Tetragonal Y6Pd2Li3Ag from first principles

Y6Pd2Li3Ag was modelled from Y3PdAg2 (P4/mmm) by replacing 75% of the Ag by Li in an ordered pattern.

Structure relaxed by r2SCAN in our DFT code. Also run on that structure: LDA (VASP). Relaxed separately: PBEsol (our DFT code) and the machine-learned potential MACE-MPA-0.

Computing times, on virtual CPUs of a shared AMD EPYC server
Method | k-points | One run
r2SCAN (our DFT code) | 7×7×7 | 1.8 min on 1 CPU
PBEsol (our DFT code) | 7×7×7 | 65 s on 1 CPU
LDA (VASP) | 7×7×7 | not given
SCAN (VASP) | 7×7×7 | not given
MACE-MPA-0 | n/a | under 1 s on 1 CPU
One run is the wall time to compute the 12-atom cell from scratch, at fixed geometry with those k-points, plus any analysis of its bands, orbitals and charges, which differs between methods.

The density of states is a broadened average over interpolated bands, and can be 20% or more from the value at the Fermi level itself.

data_Y6Pd2Li3Ag
_symmetry_space_group_name_H-M 'I4mm'
_symmetry_Int_Tables_number 107
_cell_length_a 5.1
_cell_length_b 5.1
_cell_length_c 21.971
_cell_angle_alpha 90
_cell_angle_beta 90
_cell_angle_gamma 90
loop_
_atom_site_label
_atom_site_fract_x
_atom_site_fract_y
_atom_site_fract_z
Y1 0 0.5 0.4958
Y2 0 0.5 0.1766
Y3 0 0.5 0.3277
Pd1 0 0 0.2549
Pd2 0 0 0.7461
Li1 0 0 0.0862
Li2 0 0 0.5851
Li3 0 0 0.4122
Ag1 0 0 0.9154

Property | r2SCAN | PBEsol | MACE-MPA-0 | LDA
Formation energy (eV/atom) | −0.316 | −0.291 | −0.310 | n/a
Volume per atom (Å³) | 23.81 | 22.90 | 23.89 | n/a
Bulk modulus (GPa) | n/a | 52 | 45 | n/a
Density of states within 0.4 eV of E_F (states/eV per atom) | 0.79 | 0.91 | n/a | 0.94
Shear modulus (GPa) | n/a | 25 | 23 | n/a
Debye temperature from elasticity (K) | n/a | 254 | 247 | n/a

It has no band gap in r2SCAN.

At 0 K, r2SCAN finds no imaginary vibration at the zone centre. Its r2SCAN energy of mixing from Y3PdAg2 and Y3PdLi2 in the P4/mmm structure is −12 meV/atom.